Computed properties of Ti4RuNi3 (Pmmm)

Ti4RuNi3 was derived from Ti4RuCo3 (Pmmm; itself made from TiCo by substitution) by replacing Co by Ni.

The geometry is from PBEsol (VASP, 500 eV cutoff) under symmetry constraints. Values from the machine-learned potential MACE-MPA-0 follow a separate relaxation.

Computing times, on virtual CPUs of a shared Intel Xeon server
Method | k-points | One run
PBEsol (VASP) | 13×9×5 | 3.2 min on 2 CPUs
MACE-MPA-0 | n/a | under 1 s on 1 CPU
One run is the wall time to compute the 8-atom cell from scratch, at fixed geometry with those k-points, plus any analysis of its bands, orbitals and charges, which differs between methods.

A machine-learned potential finds that this structure, once disturbed, distorts and gains at least 13 meV per atom. The properties listed below are for a state with no moment on Ni. The density of states is a broadened average over interpolated bands, and can be 20% or more from the value at the Fermi level itself.

data_Ti4RuNi3
_symmetry_space_group_name_H-M 'Pmmm'
_symmetry_Int_Tables_number 47
_cell_length_a 2.989
_cell_length_b 4.233
_cell_length_c 8.464
_cell_angle_alpha 90
_cell_angle_beta 90
_cell_angle_gamma 90
loop_
_atom_site_label
_atom_site_fract_x
_atom_site_fract_y
_atom_site_fract_z
Ti1 0 0 0.2548
Ti2 0 0.5 0.5
Ti3 0 0.5 0
Ni1 0.5 0.5 0.2461
Ni2 0.5 0 0.5
Ru1 0.5 0 0

Method | Formation energy (eV/atom) | Volume per atom (Å³) | Density of states at E_F (states/eV per atom)
PBEsol | −0.448 | 13.39 | 1.22
MACE-MPA-0 | −0.444 | 13.93 | n/a

It has no band gap in PBEsol, and the states at the Fermi level are mainly Ti d and Ni d.

At 0 K, MACE-MPA-0 finds it unstable, with imaginary vibration at the zone centre (down to 73i cm⁻¹).